Relaxed structures: Hf3Co2Au3

Films of Hf3Co2Au3 with (10-10) faces were cut to different thicknesses. Each has the bulk's composition, and bare surfaces. Indices refer to the conventional cell of the ordered crystal (P-62m). The in-plane lattice was held at the bulk's, and all atoms relaxed.

The (10-10) surface of Hf3Co2Au3 (P-62m), 6.0 Å film, relaxed in r2SCAN:
8
Lattice="6.9732 0 0 0 3.1871 0 0 0 18.0285" pbc="T T F"
Hf 1.932 0 6.731
Co 0.031 1.594 7.02
Au 4.392 1.594 7.414
Hf 6.351 0 9.014
Au 1.858 1.594 9.014
Au 4.392 1.594 10.614
Co 0.031 1.594 11.008
Hf 1.932 0 11.297

The (10-10) surface of Hf3Co2Au3 (P-62m), 6.0 Å film, relaxed in PBEsol:
8
Lattice="6.9177 0 0 0 3.1778 0 0 0 18.0285" pbc="T T F"
Hf 1.914 0 6.738
Co 0.036 1.589 7.046
Au 4.348 1.589 7.456
Hf 6.298 0 9.014
Au 1.86 1.589 9.014
Au 4.348 1.589 10.573
Co 0.036 1.589 10.983
Hf 1.914 0 11.29

The (10-10) surface of Hf3Co2Au3 (P-62m), 12.0 Å film, relaxed in r2SCAN:
16
Lattice="6.9732 0 0 0 3.1871 0 0 0 24.0141" pbc="T T F"
Hf 1.984 0 6.795
Co 0.074 1.594 6.963
Au 4.394 1.594 7.431
Hf 6.39 0 8.957
Au 1.846 1.594 9.083
Au 4.288 1.594 10.397
Co 6.931 1.594 10.972
Hf 1.986 0 11.558
Hf 5.473 0 12.456
Co 3.444 1.594 13.042
Au 0.801 1.594 13.617
Au 5.332 1.594 14.931
Hf 2.904 0 15.057
Au 0.907 1.594 16.583
Co 3.561 1.594 17.051
Hf 5.471 0 17.219

The (10-10) surface of Hf3Co2Au3 (P-62m), 12.0 Å film, relaxed in PBEsol:
16
Lattice="6.9177 0 0 0 3.1778 0 0 0 24.0141" pbc="T T F"
Hf 1.954 0 6.82
Co 0.061 1.589 7.01
Au 4.34 1.589 7.493
Hf 6.335 0 8.987
Au 1.837 1.589 9.098
Au 4.264 1.589 10.416
Co 6.89 1.589 10.98
Hf 1.991 0 11.554
Hf 5.45 0 12.46
Co 3.431 1.589 13.034
Au 0.805 1.589 13.598
Au 5.295 1.589 14.916
Hf 2.876 0 15.027
Au 0.881 1.589 16.521
Co 3.519 1.589 17.004
Hf 5.413 0 17.194

The (10-10) surface of Hf3Co2Au3 (P-62m), 18.0 Å film, relaxed in r2SCAN:
24
Lattice="6.9732 0 0 0 3.1871 0 0 0 29.9997" pbc="T T F"
Hf 2.014 0 6.769
Co 0.101 1.594 6.933
Au 4.426 1.594 7.382
Hf 6.404 0 8.927
Au 1.858 1.594 9.059
Au 4.305 1.594 10.362
Co 6.932 1.594 10.953
Hf 1.994 0 11.526
Hf 5.475 0 12.445
Co 3.465 1.594 12.994
Au 0.771 1.594 13.585
Hf 2.886 0 15
Au 5.305 1.594 15
Au 0.771 1.594 16.415
Co 3.465 1.594 17.006
Hf 5.475 0 17.555
Hf 1.994 0 18.474
Co 6.932 1.594 19.047
Au 4.305 1.594 19.637
Au 1.858 1.594 20.941
Hf 6.404 0 21.073
Au 4.426 1.594 22.617
Co 0.101 1.594 23.067
Hf 2.014 0 23.231

The (10-10) surface of Hf3Co2Au3 (P-62m), 18.0 Å film, relaxed in PBEsol:
24
Lattice="6.9177 0 0 0 3.1778 0 0 0 29.9997" pbc="T T F"
Hf 1.976 0 6.818
Co 0.079 1.589 7.007
Au 4.363 1.589 7.477
Hf 6.345 0 8.985
Au 1.847 1.589 9.097
Au 4.277 1.589 10.408
Co 6.89 1.589 10.987
Hf 1.994 0 11.546
Hf 5.445 0 12.476
Co 3.445 1.589 13.012
Au 0.777 1.589 13.595
Hf 2.867 0 15
Au 5.271 1.589 15
Au 0.777 1.589 16.405
Co 3.445 1.589 16.988
Hf 5.445 0 17.524
Hf 1.994 0 18.453
Co 6.89 1.589 19.012
Au 4.277 1.589 19.592
Au 1.847 1.589 20.902
Hf 6.345 0 21.014
Au 4.363 1.589 22.522
Co 0.079 1.589 22.992
Hf 1.976 0 23.181
